Orthorhombic Be2Mg2ZnO5 from first principles

Be2Mg2ZnO5 was modelled from Be2Zn3O5 (Imm2; itself made from ZnO by substitution) by replacing 66.7% of the Zn by Mg in an ordered pattern.

Method
We optimised the atoms and lattice with plane-wave PBEsol in VASP, keeping the symmetry. We then ran LAK (VASP) on the result. For comparison we relaxed it with the machine-learned potential MACE-MPA-0+D3(BJ).

Computing times, on virtual CPUs of a shared server
Method | k-points | One run
PBEsol (VASP) | 9×9×9 | 4.5 min on 1 CPU
LAK (VASP) | 9×9×9 | 5 min on 6 CPUs
MACE-MPA-0+D3(BJ) | n/a | 1.1 s on 1 CPU
One run is the wall time to compute the 10-atom cell from scratch, at fixed geometry with those k-points, plus any analysis of its bands, orbitals and charges, which differs between methods.

Structure
The crystal is orthorhombic (Imm2). Its primitive cell in POSCAR format:
Be2Mg2ZnO5
1.0
-3.0077 0 0
0 0 -4.1005
1.5038 -7.7878 -2.0503
Be O Mg Zn
2 5 2 1
Direct
0.2928 0.6887 0.5856
0.7072 0.2743 0.4144
0 0.7993 0
0.3853 0.4098 0.7706
0.7851 0.9213 0.5703
0.2149 0.4915 0.4297
0.6147 0.1804 0.2294
0.1131 0.8826 0.2261
0.8869 0.1088 0.7739
0.5 0.4932 0

Properties
Property | Method and value
Band gap (eV) | PBEsol gives 3.00, LAK gives 3.93
Formation energy (eV/atom) | PBEsol gives −2.416, MACE-MPA-0+D3(BJ) gives −2.520
Volume per atom (Å³) | PBEsol gives 9.60, MACE-MPA-0+D3(BJ) gives 9.64
Bulk modulus (GPa) | MACE-MPA-0+D3(BJ) gives 138
Harmonic-mean electron mass (m_e) | PBEsol gives 0.392

In PBEsol the gap is nearly direct; the valence edge is mainly O p.

Stability
At 0 K, MACE-MPA-0+D3(BJ) finds no imaginary vibration in a supercell of 80 atoms. Its PBEsol energy of mixing from Be2Zn3O5 and Be2Mg3O5 in the Imm2 structure is −3 meV/atom.